Relaxed structures: MgAgCu

Films of MgAgCu were cut with (001) or (100) faces. Each has the bulk's composition, and bare surfaces. Indices refer to the conventional cell of the ordered crystal (P4/nmm). The in-plane lattice was held at the bulk's, and all atoms relaxed.

MgAgCu (P4/nmm), relaxed in PBEsol:
{"group": "P4/nmm", "origin": 2, "cell": {"a": 3.07, "c": 9.869}, "sites": [["Ag", "2c", 0.25, 0.25, 0.4064], ["Cu", "2c", 0.25, 0.25, 0.0596], ["Mg", "2c", 0.25, 0.25, 0.7769]]}

MgAgCu (P4/nmm), relaxed in r2SCAN+SOC:
{"group": "P4/nmm", "origin": 2, "cell": {"a": 3.076, "c": 10.015}, "sites": [["Ag", "2c", 0.25, 0.25, 0.4055], ["Cu", "2c", 0.25, 0.25, 0.059], ["Mg", "2c", 0.25, 0.25, 0.7791]]}

The (001) surface of MgAgCu (P4/nmm), 10.0 Å film, relaxed in r2SCAN:
6
Lattice="3.0764 0 0 0 3.0764 0 0 0 21.1334" pbc="T T F"
Ag 1.538 0 6.547
Mg 0 1.538 8.349
Cu 1.538 0 9.996
Cu 0 1.538 11.138
Mg 1.538 0 12.785
Ag 0 1.538 14.586

The (001) surface of MgAgCu (P4/nmm), 10.0 Å film, relaxed in PBEsol:
6
Lattice="3.0678 0 0 0 3.0678 0 0 0 21.1334" pbc="T T F"
Ag 1.534 0 6.588
Mg 0 1.534 8.356
Cu 1.534 0 10
Cu 0 1.534 11.134
Mg 1.534 0 12.777
Ag 0 1.534 14.545

The (001) surface of MgAgCu (P4/nmm), 10.0 Å film, relaxed in r2SCAN+SOC:
6
Lattice="3.0759 0 0 0 3.0759 0 0 0 21.1334" pbc="T T F"
Ag 1.538 0 6.548
Mg 0 1.538 8.347
Cu 1.538 0 9.996
Cu 0 1.538 11.138
Mg 1.538 0 12.787
Ag 0 1.538 14.586

The (100) surface of MgAgCu (P4/nmm), 7.6 Å film, relaxed in r2SCAN:
15
Lattice="3.0764 0 0 0 10.0176 0 0 0 19.1006" pbc="T T F"
Ag 1.538 6.16 6.325
Mg 1.538 2.065 6.499
Cu 1.538 9.398 6.946
Ag 0 4.136 7.572
Mg 0 7.589 8.076
Cu 0 0.739 8.264
Mg 1.538 2.616 9.55
Ag 1.538 5.612 9.55
Cu 1.538 9.299 9.55
Cu 0 0.739 10.837
Mg 0 7.589 11.025
Ag 0 4.136 11.528
Cu 1.538 9.398 12.154
Mg 1.538 2.065 12.601
Ag 1.538 6.16 12.776

The (100) surface of MgAgCu (P4/nmm), 7.6 Å film, relaxed in PBEsol:
15
Lattice="3.0678 0 0 0 9.8832 0 0 0 19.1006" pbc="T T F"
Ag 1.534 6.159 6.25
Mg 1.534 2.048 6.528
Cu 1.534 9.221 6.954
Ag 0 4.154 7.532
Mg 0 7.419 8.086
Cu 0 0.704 8.28
Mg 1.534 2.62 9.55
Ag 1.534 5.503 9.55
Cu 1.534 9.125 9.55
Cu 0 0.704 10.821
Mg 0 7.419 11.015
Ag 0 4.154 11.568
Cu 1.534 9.221 12.147
Mg 1.534 2.048 12.572
Ag 1.534 6.159 12.85

The (100) surface of MgAgCu (P4/nmm), 7.6 Å film, relaxed in r2SCAN+SOC:
15
Lattice="3.0759 0 0 0 10.0158 0 0 0 19.1006" pbc="T T F"
Ag 1.538 6.163 6.32
Mg 1.538 2.067 6.501
Cu 1.538 9.395 6.946
Ag 0 4.139 7.57
Mg 0 7.583 8.076
Cu 0 0.736 8.265
Mg 1.538 2.618 9.55
Ag 1.538 5.608 9.55
Cu 1.538 9.294 9.55
Cu 0 0.736 10.836
Mg 0 7.583 11.024
Ag 0 4.139 11.53
Cu 1.538 9.395 12.155
Mg 1.538 2.067 12.599
Ag 1.538 6.163 12.781
